Relaxed structures: SrAlNbO5

In SrAlNbO5, a fraction x of the Sr atoms was replaced by Ba. Every composition used one cell of 16 atoms with 2 of these sites, and the atoms and the lattice relaxed.

SrAlNbO5 (C2/c), relaxed in PBEsol (GPAW):
{"group": "C2/c", "cell": {"a": 6.867, "b": 9.112, "c": 7.429, "beta": 114.45}, "sites": [["Al", "4e", 0, 0.3136, 0.25], ["Nb", "4a", 0, 0, 0], ["O", "4e", 0, 0.0627, 0.75], ["O", "8f", 0.0948, 0.2031, 0.1047], ["O", "8f", 0.1988, 0.437, 0.4073], ["Sr", "4e", 0, 0.3303, 0.75]]}

BaSrAl2Nb2O10 (C2), relaxed in PBEsol (GPAW):
{"group": "C2", "cell": {"a": 6.949, "b": 9.216, "c": 7.473, "beta": 114.45}, "sites": [["Al", "2a", 0, 0.3125, 0], ["Al", "2b", 0, 0.6888, 0.5], ["Ba", "2b", 0, 0.331, 0.5], ["Nb", "4c", 0.007, 0.9993, 0.7542], ["O", "2a", 0, 0.9362, 0], ["O", "2b", 0, 0.0513, 0.5], ["O", "4c", 0.0792, 0.7963, 0.343], ["O", "4c", 0.1014, 0.1993, 0.8637], ["O", "4c", 0.194, 0.4381, 0.1551], ["O", "4c", 0.2107, 0.572, 0.6518], ["Sr", "2a", 0, 0.6701, 0]]}

BaSrAl2Nb2O10 (C2), relaxed in r2SCAN (VASP):
{"group": "C2", "cell": {"a": 6.955, "b": 9.241, "c": 7.483, "beta": 114.38}, "sites": [["Al", "2a", 0, 0.3124, 0], ["Al", "2b", 0, 0.6888, 0.5], ["Ba", "2b", 0, 0.3319, 0.5], ["Nb", "4c", 0.0067, 0.9994, 0.7541], ["O", "2a", 0, 0.9354, 0], ["O", "2b", 0, 0.053, 0.5], ["O", "4c", 0.079, 0.7966, 0.3457], ["O", "4c", 0.1002, 0.1993, 0.8654], ["O", "4c", 0.1935, 0.4362, 0.1539], ["O", "4c", 0.209, 0.5732, 0.6509], ["Sr", "2a", 0, 0.6691, 0]]}

BaAlNbO5 (C2/c), relaxed in PBEsol (GPAW):
{"group": "C2/c", "cell": {"a": 7.038, "b": 9.338, "c": 7.511, "beta": 114.43}, "sites": [["Al", "4e", 0, 0.3105, 0.25], ["Ba", "4e", 0, 0.3311, 0.75], ["Nb", "4a", 0, 0, 0], ["O", "4e", 0, 0.0542, 0.75], ["O", "8f", 0.0861, 0.1991, 0.1029], ["O", "8f", 0.2053, 0.4296, 0.3997]]}

BaAlNbO5 (C2/c), relaxed in r2SCAN (VASP):
{"group": "C2/c", "cell": {"a": 7.039, "b": 9.357, "c": 7.521, "beta": 114.37}, "sites": [["Al", "4e", 0, 0.3103, 0.25], ["Ba", "4e", 0, 0.3321, 0.75], ["Nb", "4a", 0, 0, 0], ["O", "4e", 0, 0.0556, 0.75], ["O", "8f", 0.0856, 0.1989, 0.1051], ["O", "8f", 0.204, 0.4281, 0.3988]]}
